Tetragonal Sn5Ge4Si from first principles

Sn5Ge4Si was derived from Ge9Si (I-4; itself made from Ge by substitution) by replacing 55.6% of the Ge by Sn in an ordered pattern.

The geometry is from r2SCAN (our DFT code, 500 eV cutoff) under symmetry constraints. Values from PBEsol (our DFT code) and the machine-learned potential MACE-MPA-0 follow a separate relaxation.

Computing times, on virtual CPUs of a shared AMD EPYC server
Method | k-points | One run
r2SCAN (our DFT code) | 6×6×6 | 2.1 min on 1 CPU
PBEsol (our DFT code) | 6×6×6 | 75 s on 1 CPU
r2SCAN+SOC (our DFT code) | 6×6×6 | 1.8 min on 4 CPUs
HSE03 (our DFT code) | 6×6×6 | 87 s on 12 CPUs
HSE06 (our DFT code) | 6×6×6 | 88 s on 12 CPUs
MACE-MPA-0 | n/a | under 1 s on 1 CPU
One run is the wall time to compute the 10-atom cell from scratch, at fixed geometry with those k-points, plus any analysis of its bands, orbitals and charges, which differs between methods.

The hardness isn't simulated, but is estimated as 0.151 times the shear modulus, by Teter's empirical rule. In tests on known covalent crystals, that was typically within 20% of the measured hardness, and at times 50% off. It leaves out the hardening of real samples by alloying, dopants and other defects.

The crystal is tetragonal (I-4). Its primitive cell in POSCAR format:
Sn5Ge4Si
1.0
-4.8276 4.8276 3.053
4.8276 -4.8276 3.053
4.8276 4.8276 -3.053
Si Ge Sn
1 4 5
Direct
0.5 0.5 0
0.0999 0.7008 0.8009
0.7009 0.9001 0.6008
0.2992 0.1001 0.3992
0.8999 0.2991 0.1991
0.0558 0.3526 0.9009
0.6474 0.5484 0.7032
0.25 0.75 0.5
0.8452 0.9442 0.2968
0.4516 0.1548 0.0991

At 0 K, r2SCAN finds no imaginary vibration at the zone centre. In r2SCAN it is unstable against its elements.

Property | r2SCAN | PBEsol | MACE-MPA-0
Formation energy (eV/atom) | 0.054 | 0.051 | 0.046
Volume per atom (Å³) | 28.46 | 28.25 | 28.23
Bulk modulus (GPa) | n/a | 54 | 56
Vickers hardness estimate (GPa) | n/a | 4.9 | 3.2

It has no band gap in r2SCAN. It has none in HSE03 either. GAM in the program VASP disagrees on the volume per atom, giving 30.91 Å³.